Crystal record: Cs6SbBi (R-3m)

The starting structure is that of Cs3Bi (Fm-3m), with half of the Bi replaced by Sb in one ordered arrangement.

PBEsol: plane-wave DFT (VASP), gave the structure
HSE06@PBE: hybrid DFT (GPAW), at the PBEsol geometry
PET-OMAD-S: machine-learned potential, relaxed for itself

Computing times, on virtual CPUs of a shared server
Method | k-points | One run
PBEsol (VASP) | 4×4×4 | not given
LAK (VASP) | 4×4×4 | not given
HSE06@PBE (GPAW) | 3×3×3 | 8.5 min on 4 CPUs
PET-OMAD-S | n/a | under 1 s on 1 CPU
One run is the wall time to compute the 8-atom cell from scratch, at fixed geometry with those k-points, plus any analysis of its bands, orbitals and charges, which differs between methods.

A machine-learned potential finds that this structure, once disturbed, distorts and gains at least 8 meV per atom. The HSE06@PBE k-mesh misses a band edge, which was reached by a step of 0.15 eV along the PBEsol bands. Spin-orbit coupling is left out of the properties listed below, though the crystal holds Bi.

The crystal is trigonal (R-3m). Its primitive cell in fractional coordinates:
a, b, c = 6.448, 6.448, 11.166 Å; α, β, γ = 90°, 106.78°, 120°
Sb 0 0.5 0.5
Cs 0.7528 0.3764 0.1292
Cs 0.2527 0.1264 0.3791
Cs 0.4984 0.7492 0.2476
Cs 0.7473 0.8736 0.6209
Cs 0.2472 0.6236 0.8708
Cs 0.5016 0.2508 0.7524
Bi 0 0 0

Property | Method and value
Band gap (eV) | PBEsol gives 0.59, HSE06@PBE gives 1.26
Formation energy (eV/atom) | PBEsol gives −0.382, PET-OMAD-S gives −0.387
Volume per atom (Å³) | PBEsol gives 47.38, PET-OMAD-S gives 47.28
Harmonic-mean electron mass (m_e) | PBEsol gives 0.140

In PBEsol the gap is indirect; the valence edge is mainly Bi p and Sb p; the conduction edge is mainly Cs s, Bi s and Sb s. Local-orbital PBEsol+D3(BJ) in the program SIESTA disagrees on the formation energy, giving −0.624 eV/atom.

At 0 K, PBEsol finds no imaginary vibration at the zone centre, though PET-OMAD-S finds it unstable, with imaginary vibration in a supercell of 32 atoms (down to 36i cm⁻¹).